Crystal record: UFeSn (P-62m)

UFeSn was built from UFeGa (P-62m) by replacing Ga by Sn.

Method
Our DFT code relaxed the cell in PBEsol, with our DFT code's soft PAW datasets, plane waves to 420 eV, Gaussian smearing of 0.1 eV. A copy was also relaxed with the machine-learned potential PET-OMat-S.

Computing times, on virtual CPUs of a shared Intel Xeon server
Method | k-points | One run
PBEsol (our DFT code) | 6×6×9 | 1.9 min on 8 CPUs
mBEEF (VASP) | 6×6×9 | not given
r2SCAN (VASP) | 6×6×9 | not given
PET-OMat-S | n/a | under 1 s on 1 CPU
One run is the wall time to compute the 9-atom cell from scratch, at fixed geometry with those k-points, plus any analysis of its bands, orbitals and charges, which differs between methods.

Several 5f metals to which DFT gives moments, such as δ-Pu and UAl2, really have no magnetic order. Spin-orbit coupling is strong in a 5f shell, and a method leaves it out unless its name or settings say otherwise. PBEsol: Without a Hubbard U, the 5f levels lie too near the Fermi level, and PBEsol's volumes for magnetic 5f compounds are typically 4 to 5% below the measured ones. The spins were started parallel, and another order may lie lower.

Structure
The crystal is hexagonal (P-62m). Its primitive cell in fractional coordinates:
a, b, c = 6.967, 6.967, 3.927 Å; α, β, γ = 90°, 90°, 120°
Fe 0.3333 0.6667 0
Fe 0.6667 0.3333 0
Fe 0 0 0.5
Sn 0.7484 0 0
Sn 0 0.7484 0
Sn 0.2516 0.2516 0
U 0.4145 0 0.5
U 0 0.4145 0.5
U 0.5855 0.5855 0.5

Properties
Property | Method and value
Formation energy (eV/atom) | PET-OMat-S gives −0.080
Volume per atom (Å³) | PET-OMat-S gives 19.21
Bulk modulus (GPa) | PET-OMat-S gives 120

The hybrid HSE06 in our DFT code has no result, as its electronic state failed the program's own checks.

Stability
At 0 K, PET-OMat-S finds no imaginary vibration in a supercell of 18 atoms.